Orthorhombic HfNbSi2 from first principles

HfNbSi2 was modelled from HfTiSi2 (Pmm2; itself made from TiSi by substitution) by replacing Ti by Nb.

The geometry is from PBE (VASP, 450 eV cutoff) under symmetry constraints.

Computing times, on virtual CPUs of a shared server
Method | k-points | One run
PBE (VASP) | 14×14×5 | 80 s on 1 CPU
One run is the wall time to compute the 4-atom cell from scratch, at fixed geometry with those k-points, plus any analysis of its bands, orbitals and charges, which differs between methods.

A machine-learned potential finds that this structure, once disturbed, distorts and gains at least 324 meV per atom. The density of states is a broadened average over interpolated bands, and can be 20% or more from the value at the Fermi level itself. In a related crystal, the mean Fermi velocity still moved on a denser k-mesh. The Fermi velocity is from interpolated bands, which at times puts it 10 to 20% too low.

Property | PBE
Formation energy (eV/atom) | −0.379
Volume per atom (Å³) | 16.70
Density of states at E_F (states/eV per atom) | 0.54
Mean Fermi velocity (10⁵ m/s) | 4.7

It has no band gap in PBE, and the states at the Fermi level are mainly Nb d and Hf d. The machine-learned potential SevenNet-0 has no result, as it relaxes the parent to another structure.

data_HfNbSi2
_symmetry_space_group_name_H-M 'Cmmm'
_symmetry_Int_Tables_number 65
_cell_length_a 3.719
_cell_length_b 4.717
_cell_length_c 7.616
_cell_angle_alpha 90
_cell_angle_beta 90
_cell_angle_gamma 90
loop_
_atom_site_label
_atom_site_fract_x
_atom_site_fract_y
_atom_site_fract_z
Si1 0 0.5 0.2571
Nb1 0 0 0.5
Hf1 0 0 0